Relaxed structures: RuNiAl2

One point defect at a time was put into RuNiAl2: Al vacancy; Ni-on-Al antisite; Ru vacancy. The perfect cell has 32 atoms. Its lattice was held, and the atoms relaxed.

A neutral Al vacancy in RuNiAl2 (P4/mmm), 32-atom cell, relaxed in PBEsol (VASP):
{"group": "I4mm", "cell": {"a": 8.404, "c": 11.353}, "sites": [["Al", "2a", 0, 0, 0.3696], ["Al", "2a", 0, 0, 0.6262], ["Al", "2a", 0, 0, 0.8756], ["Al", "4b", 0, 0.5, 0.1246], ["Al", "4b", 0, 0.5, 0.376], ["Al", "8c", 0.2482, 0.2482, 0.126], ["Al", "8c", 0.2493, 0.2493, 0.3741], ["Ni", "8d", 0, 0.2503, 0.7501], ["Ni", "8d", 0, 0.2504, 0.2489], ["Ru", "8d", 0, 0.2466, 0.0008], ["Ru", "8d", 0, 0.2487, 0.5005]]}

A neutral Ni-on-Al antisite in RuNiAl2 (P4/mmm), 32-atom cell, relaxed in PBEsol (VASP):
{"group": "I4mm", "cell": {"a": 8.404, "c": 11.353}, "sites": [["Al", "2a", 0, 0, 0.3675], ["Al", "2a", 0, 0, 0.6238], ["Al", "2a", 0, 0, 0.8743], ["Al", "4b", 0, 0.5, 0.1242], ["Al", "4b", 0, 0.5, 0.374], ["Al", "8c", 0.2489, 0.2489, 0.1263], ["Al", "8c", 0.25, 0.25, 0.3745], ["Ni", "2a", 0, 0, 0.1341], ["Ni", "8d", 0, 0.2496, 0.7501], ["Ni", "8d", 0, 0.2538, 0.2489], ["Ru", "8d", 0, 0.2463, 0.0018], ["Ru", "8d", 0, 0.2503, 0.4993]]}

A neutral Ru vacancy in RuNiAl2 (P4/mmm), 32-atom cell, relaxed in PBEsol (VASP):
{"group": "I4/mmm", "cell": {"a": 8.404, "c": 11.353}, "sites": [["Al", "16n", 0, 0.2449, 0.1235], ["Al", "16n", 0, 0.2516, 0.3737], ["Ni", "4d", 0, 0.5, 0.25], ["Ni", "4e", 0, 0, 0.2541], ["Ni", "8f", 0.25, 0.25, 0.25], ["Ru", "2b", 0, 0, 0.5], ["Ru", "4c", 0, 0.5, 0], ["Ru", "8h", 0.2498, 0.2498, 0]]}
